Computed properties of NiCu5Al2 (R-3m)

NiCu5Al2 was built from AgCu5Al2 (R-3m; itself made from Cu3Al by substitution) by replacing Ag by Ni.

GPAW relaxed the cell in PBEsol, with GPAW's PBE PAW data sets, plane waves to 600 eV, Gaussian smearing of 0.1 eV. A copy was also relaxed with the machine-learned potential PET-OMat-S and BLYP (VASP).

Computing times, on virtual CPUs of a shared server
Method | k-points | One run
PBEsol (GPAW) | 11×11×11 | 3.7 min on 8 CPUs
BLYP (VASP) | 11×11×11 | not given
revTPSS (VASP) | 11×11×11 | not given
PET-OMat-S | n/a | under 1 s on 1 CPU
One run is the wall time to compute the 8-atom cell from scratch, at fixed geometry with those k-points, plus any analysis of its bands, orbitals and charges, which differs between methods.

The density of states is a broadened average over interpolated bands, and can be 20% or more from the value at the Fermi level itself. The properties listed below are for a state with no moment on Ni.

{"space_group": "R-3m (No. 166, hexagonal axes)", "abc_angstrom": [4.065, 4.065, 19.951], "angles": [90, 90, 120], "sites": [["Al", "6c", 0, 0, 0.2477], ["Cu", "3a", 0, 0, 0], ["Cu", "6c", 0, 0, 0.3746], ["Cu", "6c", 0, 0, 0.1246], ["Ni", "3b", 0, 0, 0.5]]}

At 0 K, PET-OMat-S finds it unstable, with imaginary vibration in a supercell of 32 atoms (down to 47i cm⁻¹).

Property | Method and value
Formation energy (eV/atom) | PBEsol gives −0.205, PET-OMat-S gives −0.198, BLYP gives −0.180
Volume per atom (Å³) | PBEsol gives 11.90, PET-OMat-S gives 12.20, BLYP gives 12.97
Bulk modulus (GPa) | PET-OMat-S gives 141
Density of states at E_F (states/eV per atom) | PBEsol gives 0.33, BLYP gives 0.34

It has no band gap in PBEsol, and the states at the Fermi level are mainly Ni d and Cu d.